Cubic ZrNbN2 from first principles

ZrNbN2 was modelled from ZrNbN2 (P4/mmm; itself made from ZrN by substitution) by rearranging the Zr and Nb atoms into a pattern of space group Fd-3m.

VASP relaxed the cell in r2SCAN, with PBE PAW potentials (N, Zr_sv, Nb_sv), a 520 eV cutoff, Gaussian smearing of 0.1 eV. A copy was also relaxed with PBEsol (Quantum ESPRESSO).

Computing times, on virtual CPUs of a shared server
Method | k-points | One run
r2SCAN (VASP) | 7×7×7 | not given
r2SCAN (GPAW) | 7×7×7 | 35 min on 8 CPUs
PBEsol (Quantum ESPRESSO) | 7×7×7 | not given
revTPSS (VASP) | 7×7×7 | not given
One run is the wall time to compute the 16-atom cell from scratch, at fixed geometry with those k-points, plus any analysis of its bands, orbitals and charges, which differs between methods.

A machine-learned potential finds that this structure, once disturbed, distorts and gains at least 13 meV per atom. The density of states is a broadened average over interpolated bands, and can be 20% or more from the value at the Fermi level itself.

The crystal is cubic (Fd-3m). Its primitive cell in extended XYZ format, in Å:
16
Lattice="0 6.3586 0 -6.3586 0 0 3.1793 3.1793 4.4962" pbc="T T T"
N -3.179 9.528 4.489
N -3.179 6.348 0.007
N -3.179 6.369 4.489
N -3.179 3.19 0.007
N -4.759 7.948 2.255
N -1.6 7.948 2.255
N -4.759 4.769 2.241
N -1.6 4.769 2.241
Zr -4.769 1.59 0
Zr -1.59 1.59 0
Zr 0 6.359 2.248
Zr 0 3.179 2.248
Nb -4.769 4.769 0
Nb -1.59 4.769 0
Nb -3.179 6.359 2.248
Nb -3.179 3.179 2.248

At 0 K, the machine-learned potential PET-MAD-S 1.6 finds it unstable, with imaginary vibration at the zone centre (down to 262i cm⁻¹).

Property | Method and value
Formation energy (eV/atom) | r2SCAN gives −1.586, PBEsol gives −1.602
Volume per atom (Å³) | r2SCAN gives 11.36, PBEsol gives 11.11
Density of states within 0.4 eV of E_F (states/eV per atom) | r2SCAN gives 0.35, PBEsol gives 0.35

It has no band gap in r2SCAN, and the states at the Fermi level are mainly Nb d and Zr d.

A sample of this composition has been made, with a cell that fits Fm-3m (Duwez et al., 1950).